Relaxed structures: CaNb3O6

In CaNb3O6, one Nb atom in 12 (6-fold site) was replaced by V, Zr or Ta. All runs used one cell of 40 atoms, in which the atoms and the lattice relaxed.

CaNb3O6 (Immm), relaxed in r2SCAN:
{"group": "Immm", "cell": {"a": 6.677, "b": 7.08, "c": 10.284}, "sites": [["Ca", "4e", 0.2461, 0, 0], ["Nb", "4f", 0.1936, 0, 0.5], ["Nb", "8l", 0, 0.2252, 0.2785], ["O", "4i", 0, 0, 0.1605], ["O", "4j", 0, 0.5, 0.3411], ["O", "16o", 0.2268, 0.3029, 0.1345]]}

CaNb3O6 (Immm), relaxed in PBEsol:
{"group": "Immm", "cell": {"a": 6.631, "b": 7.061, "c": 10.218}, "sites": [["Ca", "4e", 0.2469, 0, 0], ["Nb", "4f", 0.1952, 0, 0.5], ["Nb", "8l", 0, 0.2256, 0.279], ["O", "4i", 0, 0, 0.1609], ["O", "4j", 0, 0.5, 0.3404], ["O", "16o", 0.2251, 0.3032, 0.1346]]}

V substituting for Nb (6-fold site) in CaNb3O6 (Immm), 1 in 12, spin-polarized, relaxed in r2SCAN:
40
Lattice="-6.6702 0 0 0 -7.0891 -0.0194 0 0.0278 10.2407" pbc="T T T"
Ca -5.044 -7.077 0.016
Ca -1.626 -7.077 0.016
Nb -4.635 -3.566 0
Nb -2.036 -3.566 0
O -5.111 -4.967 1.356
O -1.559 -4.967 1.356
O -5.133 -2.151 1.358
O -1.538 -2.151 1.358
O 0 -0.057 1.652
O -3.335 -0.004 1.652
Nb -3.335 -5.147 2.325
Nb -3.335 -1.938 2.267
V 0 -5.424 2.727
Nb 0 -1.59 2.835
O -3.335 -3.502 3.478
O 0 -3.461 3.45
O -4.863 -1.364 3.738
O -1.807 -1.364 3.738
O -4.844 -5.639 3.78
O -1.827 -5.639 3.78
Nb -5.357 -7.052 5.072
Nb -1.313 -7.052 5.072
Ca -4.992 -3.574 5.073
Ca -1.678 -3.574 5.073
O -4.857 -5.685 6.502
O -1.813 -5.685 6.502
O -4.842 -1.357 6.496
O -1.828 -1.357 6.496
O -3.335 -3.525 6.745
O 0 -3.525 6.727
Nb 0 -5.486 7.383
Nb 0 -1.575 7.36
Nb -3.335 -5.127 7.949
Nb -3.335 -1.931 7.956
O -3.335 0.015 8.636
O 0 0 8.594
O -5.158 -4.929 8.861
O -1.512 -4.929 8.861
O -5.144 -2.141 8.853
O -1.526 -2.141 8.853

V substituting for Nb (6-fold site) in CaNb3O6 (Immm), 1 in 12, spin-polarized, relaxed in PBEsol (doubtful):
40
Lattice="-6.5979 0 0 0 -7.064 -0.0203 0 0.0292 10.1793" pbc="T T T"
Ca -4.988 -7.046 0.02
Ca -1.61 -7.046 0.02
Nb -4.601 -3.554 0.005
Nb -1.997 -3.554 0.005
O -5.101 -4.933 1.365
O -1.497 -4.933 1.365
O -5.098 -2.137 1.351
O -1.499 -2.137 1.351
O -3.299 0.001 1.651
O 0 -0.032 1.668
Nb -3.299 -1.927 2.239
Nb -3.299 -5.127 2.279
V 0 -5.431 2.751
Nb 0 -1.599 2.833
O -3.299 -3.497 3.44
O 0 -3.483 3.414
O -4.8 -5.621 3.73
O -1.798 -5.621 3.73
O -4.786 -1.366 3.719
O -1.812 -1.366 3.719
Nb -5.29 -7.023 5.035
Nb -1.308 -7.023 5.035
Ca -4.941 -3.562 5.039
Ca -1.657 -3.562 5.039
O -4.779 -5.663 6.454
O -1.819 -5.663 6.454
O -4.778 -1.35 6.458
O -1.82 -1.35 6.458
O -3.299 -3.512 6.719
O 0 -3.516 6.687
Nb 0 -5.466 7.317
Nb 0 -1.573 7.309
Nb -3.299 -5.11 7.92
Nb -3.299 -1.918 7.923
O 0 0.007 8.536
O -3.299 0.02 8.575
O -5.117 -4.907 8.804
O -1.481 -4.907 8.804
O -5.11 -2.134 8.801
O -1.488 -2.134 8.801

Zr substituting for Nb (6-fold site) in CaNb3O6 (Immm), 1 in 12, relaxed in r2SCAN:
40
Lattice="-6.6961 0 0 0 -7.118 0.0047 0 -0.0067 10.2781" pbc="T T T"
O -5.141 -4.978 1.347
O -1.555 -4.978 1.347
O -5.169 -2.181 1.394
O -1.527 -2.181 1.394
O 0 -0.068 1.624
O -3.348 -0.009 1.653
Nb -3.348 -5.17 2.311
Nb -3.348 -1.965 2.278
Zr 0 -5.46 2.802
Nb 0 -1.606 2.858
O -3.348 -3.544 3.493
O 0 -3.493 3.561
O -4.846 -5.694 3.8
O -1.85 -5.694 3.8
O -4.883 -1.406 3.766
O -1.813 -1.406 3.766
Nb -5.391 -7.119 5.142
Nb -1.305 -7.119 5.142
Ca -4.986 -3.565 5.157
Ca -1.71 -3.565 5.157
O -4.862 -5.734 6.536
O -1.834 -5.734 6.536
O -4.874 -1.41 6.522
O -1.822 -1.41 6.522
O -3.348 -3.563 6.8
O 0 -3.565 6.781
Nb 0 -5.517 7.411
Nb 0 -1.607 7.402
Nb -3.348 -5.173 8.004
Nb -3.348 -1.956 8.004
O -3.348 -0.007 8.638
O 0 -0.005 8.611
O -5.174 -4.963 8.892
O -1.522 -4.963 8.892
O -5.177 -2.158 8.893
O -1.519 -2.158 8.893
Nb -4.634 -3.559 10.264
Nb -2.062 -3.559 10.264
Ca -5.046 -0.013 10.272
Ca -1.65 -0.013 10.272

Zr substituting for Nb (6-fold site) in CaNb3O6 (Immm), 1 in 12, relaxed in PBEsol:
40
Lattice="-6.6484 0 0 0 -7.0986 0.0041 0 -0.0059 10.2116" pbc="T T T"
O -5.112 -4.966 1.336
O -1.536 -4.966 1.336
O -5.141 -2.179 1.387
O -1.507 -2.179 1.387
O 0 -0.068 1.613
O -3.324 -0.01 1.644
Nb -3.324 -5.158 2.288
Nb -3.324 -1.957 2.255
Zr 0 -5.455 2.8
Nb 0 -1.601 2.852
O -3.324 -3.535 3.466
O 0 -3.487 3.533
O -4.832 -1.398 3.738
O -1.816 -1.398 3.738
O -4.792 -5.686 3.773
O -1.856 -5.686 3.773
Nb -5.34 -7.099 5.11
Nb -1.309 -7.099 5.11
Ca -4.957 -3.552 5.123
Ca -1.692 -3.552 5.123
O -4.817 -5.718 6.496
O -1.832 -5.718 6.496
O -4.826 -1.404 6.481
O -1.822 -1.404 6.481
O 0 -3.553 6.747
O -3.324 -3.551 6.76
Nb 0 -5.496 7.357
Nb 0 -1.606 7.352
Nb -3.324 -5.16 7.955
Nb -3.324 -1.945 7.956
O 0 -7.102 8.554
O -3.324 -0.005 8.574
O -5.149 -4.946 8.832
O -1.499 -4.946 8.832
O -5.151 -2.151 8.836
O -1.497 -2.151 8.836
Nb -4.614 -3.55 10.197
Nb -2.034 -3.55 10.197
Ca -5.007 -0.01 10.205
Ca -1.642 -0.01 10.205

Ta substituting for Nb (6-fold site) in CaNb3O6 (Immm), 1 in 12, relaxed in r2SCAN:
40
Lattice="-6.6692 0 0 0 -7.0878 0.0025 0 -0.0037 10.2765" pbc="T T T"
Nb -4.621 -3.545 0
Nb -2.048 -3.545 0
O -5.19 -4.929 1.396
O -1.479 -4.929 1.396
O -5.165 -2.145 1.386
O -1.504 -2.145 1.386
O -3.335 -7.083 1.643
O 0 -7.073 1.665
Nb -3.335 -5.137 2.271
Nb -3.335 -1.951 2.272
Ta 0 -5.48 2.858
Nb 0 -1.604 2.859
O 0 -3.565 3.503
O -3.335 -3.548 3.488
O -4.874 -5.683 3.75
O -1.795 -5.683 3.75
O -4.848 -1.408 3.759
O -1.821 -1.408 3.759
Ca -4.971 -3.538 5.148
Ca -1.698 -3.538 5.148
Nb -5.384 -0.009 5.138
Nb -1.285 -0.009 5.138
O -4.839 -5.698 6.517
O -1.83 -5.698 6.517
O -4.848 -1.402 6.521
O -1.821 -1.402 6.521
O -3.335 -3.545 6.794
O 0 -3.55 6.776
Nb 0 -5.491 7.409
Nb 0 -1.6 7.413
Nb -3.335 -5.146 8.002
Nb -3.335 -1.948 8.006
O 0 -7.088 8.622
O -3.335 -0.006 8.642
O -5.156 -4.946 8.893
O -1.514 -4.946 8.893
O -5.162 -2.151 8.895
O -1.507 -2.151 8.895
Ca -5.025 -0.006 10.274
Ca -1.644 -0.006 10.274

Ta substituting for Nb (6-fold site) in CaNb3O6 (Immm), 1 in 12, relaxed in PBEsol:
40
Lattice="-6.6247 0 0 0 -7.0667 0.0022 0 -0.0031 10.2151" pbc="T T T"
O -5.157 -4.915 1.386
O -1.468 -4.915 1.386
O -5.14 -2.142 1.378
O -1.485 -2.142 1.378
O -3.312 -7.064 1.635
O 0 -7.054 1.654
Nb -3.312 -5.124 2.254
Nb -3.312 -1.941 2.254
Nb 0 -1.599 2.848
Ta 0 -5.467 2.853
O 0 -3.552 3.478
O -3.312 -3.537 3.465
O -4.82 -5.672 3.726
O -1.804 -5.672 3.726
O -4.804 -1.4 3.733
O -1.821 -1.4 3.733
Ca -4.945 -3.525 5.118
Ca -1.68 -3.525 5.118
Nb -5.337 -0.008 5.108
Nb -1.288 -0.008 5.108
O -4.798 -5.681 6.481
O -1.827 -5.681 6.481
O -4.804 -1.397 6.483
O -1.821 -1.397 6.483
O 0 -3.538 6.743
O -3.312 -3.536 6.754
Nb 0 -5.471 7.361
Nb 0 -1.598 7.365
Nb -3.312 -5.133 7.958
Nb -3.312 -1.94 7.961
O 0 -7.067 8.568
O -3.312 -0.005 8.583
O -5.134 -4.928 8.839
O -1.491 -4.928 8.839
O -5.137 -2.145 8.841
O -1.487 -2.145 8.841
Nb -4.605 -3.537 10.215
Nb -2.02 -3.537 10.215
Ca -4.987 -0.006 10.211
Ca -1.638 -0.006 10.211
